Relaxed structures: Fe8Rh3Pt2Ni3

In Fe8Rh3Pt2Ni3, every Pt atom was replaced by Mn or Pd. Each began in the structure of Fe8Rh3Pt2Ni3, and the atoms and the lattice relaxed within its symmetry.

Fe8Rh3Pt2Ni3 (Amm2), spin-polarized, relaxed in r2SCAN (doubtful):
{"group": "Amm2", "cell": {"a": 2.77, "b": 5.489, "c": 26.978}, "sites": [["Fe", "4d", 0, 0.2121, 0.8716], ["Fe", "4d", 0, 0.2341, 0.2512], ["Fe", "4d", 0, 0.2456, 0.498], ["Fe", "4d", 0, 0.2499, 0.1297], ["Ni", "2b", 0.5, 0, 0.1882], ["Ni", "2b", 0.5, 0, 0.8047], ["Ni", "2b", 0.5, 0, 0.9373], ["Pt", "2b", 0.5, 0, 0.0641], ["Pt", "2b", 0.5, 0, 0.4303], ["Rh", "2b", 0.5, 0, 0.3158], ["Rh", "2b", 0.5, 0, 0.5657], ["Rh", "2b", 0.5, 0, 0.6928]]}

Fe8Rh3Pd2Ni3 (Amm2), spin-polarized, relaxed in r2SCAN (doubtful: it relaxed to a cell whose proportions differ from the given one's by over 8%):
{"group": "Amm2", "cell": {"a": 2.77, "b": 5.489, "c": 26.869}, "sites": [["Fe", "4d", 0, 0.2111, 0.872], ["Fe", "4d", 0, 0.2307, 0.2512], ["Fe", "4d", 0, 0.2453, 0.4981], ["Fe", "4d", 0, 0.2473, 0.6295], ["Ni", "2b", 0.5, 0, 0.1865], ["Ni", "2b", 0.5, 0, 0.8045], ["Ni", "2b", 0.5, 0, 0.9388], ["Pd", "2b", 0.5, 0, 0.0645], ["Pd", "2b", 0.5, 0, 0.4299], ["Rh", "2b", 0.5, 0, 0.3166], ["Rh", "2b", 0.5, 0, 0.5645], ["Rh", "2b", 0.5, 0, 0.6931]]}
